Computed properties of MoIr3 (I4/mmm)

This crystal was derived from MoPt3 (I4/mmm) by replacing Pt by Ir.

How was it computed?
r2SCAN: meta-GGA DFT (VASP), gave the structure
SevenNet-0: machine-learned potential, relaxed for itself

Computing times, on virtual CPUs of a shared AMD EPYC server
Method | k-points | One run
r2SCAN (VASP) | 14×14×14 | not given
RPA@PBEsol (VASP) | n/a | not given
SevenNet-0 | n/a | under 1 s on 1 CPU
PBEsol+DMFT (w2dynamics) | 16×16×16 | 11 min on 8 CPUs
One run is the wall time to compute the 4-atom cell from scratch, at fixed geometry with those k-points, plus any analysis of its bands, orbitals and charges, which differs between methods. The RPA's time for a cell covers about twenty starts of its program, on the primitive cell and several k-meshes, which count as one run. DMFT's k-points and times are for primitive cells, which can have fewer atoms, and one run covers its bands and all the iterations of its loop.

The Fermi velocity is from interpolated bands, which at times puts it 10 to 20% too low. The density of states is a broadened average over interpolated bands, and can be 20% or more from the value at the Fermi level itself.

Where are the atoms?
The crystal is tetragonal (I4/mmm). Its primitive cell in POSCAR format:
MoIr3
1.0
-1.9405 1.9405 3.8579
1.9405 -1.9405 3.8579
1.9405 1.9405 -3.8579
Mo Ir
1 3
Direct
0 0 0
0.5 0.5 0
0.75 0.25 0.5
0.25 0.75 0.5

What is known of its stability?
At 0 K, SevenNet-0 finds no imaginary vibration in a supercell of 32 atoms. The RPA's numerical error is about 5 meV per atom in a crystal with a clear gap and 15 in one without (40 in a magnetic metal), or at times three times that, so it doesn't resolve smaller differences. In RPA@PBEsol (VASP), at the r2SCAN geometry and so with some strain energy, this crystal's formation energy from the elements is −0.250 eV/atom.

What does the calculation predict?
Formation energy (eV/atom): r2SCAN gives −0.247, SevenNet-0 gives −0.336
Volume per atom (Å³): r2SCAN gives 14.53, SevenNet-0 gives 14.79
Bulk modulus (GPa): SevenNet-0 gives 315
Density of states at E_F (states/eV per atom): r2SCAN gives 0.83
Mean Fermi velocity (10⁵ m/s): r2SCAN gives 4.7

It has no band gap in r2SCAN, and the states at the Fermi level are mainly Ir d and Mo d. Dynamical mean-field theory (PBEsol+DMFT in w2dynamics; U = 3.2 eV and J = 0.53 eV on Mo d) describes the paramagnet at 600 K. Such results depend on U and J. The paramagnet is a Fermi liquid. It has a mass enhancement of 1.0 and no large unscreened d moment.

What has been measured?
A sample of this composition has been made, with a cell that fits P63/mmc (quoted by Huang et al., 2020).